Triclinic Cu2CrP2O8 from first principles

The starting structure is that of CuZn2As2O8 (P-1), with Cu replaced by Cr, Zn replaced by Cu, and As replaced by P.

VASP relaxed the atoms and the lattice in PBE+U, with PBE PAW potentials (O, P, Cr_pv, Cu), a 520 eV cutoff, Gaussian smearing of 0.05 eV, U = 3.7 eV on Cr d and 5×5×2 k-points along the computed cell's own vectors. r2SCAN was run once at that geometry, with no U, from the same starting spins. Its potential for Cr has the 3p shell in the core. The spins are collinear and spin–orbit coupling is left out, so no moment has an orbital part. An atom's moment is the part within a sphere round it, so the atoms' moments needn't add up to the cell's. In a test, such moments on V to Ni lay typically 0.2 to 0.4 μB from measured ordered moments. In a test, a search of spin orders like the one below ended with antiparallel spins for three in four known antiferromagnets, and with parallel ones for seven in eight ferromagnets.

Computing times, on virtual CPUs of a shared Intel Xeon server
Method | k-points | Work | Runs | Total CPU time
PBE+U (VASP) | 5×5×2 | 1 cell of 26 atoms, relaxed | 11 | 6.9 h
r2SCAN (VASP) | 5×5×2 | 1 cell of 26 atoms, fixed geometry | 1 | 1.8 h
A total includes any relaxation, mostly from another method's geometry, and further runs for band edges, spin states, other properties or references, whose cells and meshes can differ.

The PBE+U formation energy is against the pure elements, each relaxed by the same method but with no U on Cr. It includes the fitted corrections of Wang et al. (2021) that the Materials Project uses: −0.687 eV for each O and −1.999 eV for each Cr. In a test on known compounds, such values lay typically 0.05 eV per atom from measured enthalpies, and over 0.18 in one case of ten. It doesn't show whether the crystal is stable against other compounds.

The crystal is triclinic (P-1). Its 26-atom cell in fractional coordinates:
a, b, c = 5.108, 5.699, 12.268 Å; α, β, γ = 101.55°, 98.2°, 66.02°
O 0.2788 0.5202 0.248
O 0.7212 0.9798 0.252
O 0.3572 0.3032 0.4199
O 0.6428 0.1968 0.0801
O 0.1251 0.7963 0.4303
O 0.1461 0.9927 0.1673
O 0.8539 0.5073 0.3327
O 0.8749 0.7037 0.0697
O 0.2788 0.0202 0.748
O 0.7212 0.4798 0.752
O 0.3572 0.8032 0.9199
O 0.6428 0.6968 0.5801
O 0.1251 0.2963 0.9303
O 0.1461 0.4927 0.6673
O 0.8539 0.0073 0.8327
O 0.8749 0.2037 0.5697
P 0.8505 0.9775 0.1421
P 0.1495 0.5225 0.3579
P 0.8505 0.4775 0.6421
P 0.1495 0.0225 0.8579
Cr 0.5 0.75 0.25
Cr 0.5 0.25 0.75
Cu 0.2312 0.3805 0.0901
Cu 0.7688 0.1195 0.4099
Cu 0.2312 0.8805 0.5901
Cu 0.7688 0.6195 0.9099

Spin moments in μB, in the same order of atoms:
PBE+U: −0.06 −0.06 −0.08 −0.08 −0.01 −0.02 −0.02 −0.01 0.06 0.06 0.08 0.08 0.01 0.02 0.02 0.01 0.00 0.00 0.00 0.00 3.72 −3.72 −0.58 −0.58 0.58 0.58
r2SCAN: −0.06 −0.06 −0.07 −0.07 0.00 −0.01 −0.01 0.00 0.06 0.06 0.07 0.07 0.00 0.01 0.01 0.00 0.00 0.00 0.00 0.00 3.68 −3.68 −0.66 −0.66 0.66 0.66

Property | Method and value
Net spin moment of the 26-atom cell | PBE+U gives 0.00 μB, r2SCAN gives 0.00 μB
Formation energy | PBE+U gives −2.073 eV/atom
Volume | PBE+U gives 12.27 Å³ per atom

In PBE+U the state given has antiparallel spins that cancel, and a gap at the computed k-points. Its spins started with sizes of 4 μB on Cr and 1 μB on Cu. The cell was doubled to hold this order. The crystal was first relaxed from a start with parallel spins, and two other patterns of signs were then tried at that geometry. The lower lay 28 meV per atom of Cr or Cu below the first state, so it was relaxed in its turn and is the one given. The first had parallel spins, with a net moment of 11.94 μB for this cell. An order that wasn't tried may lie lower. The relaxation kept the symmetry of the atoms and their starting spins. Any distortions of under 0.02 Å were then averaged out.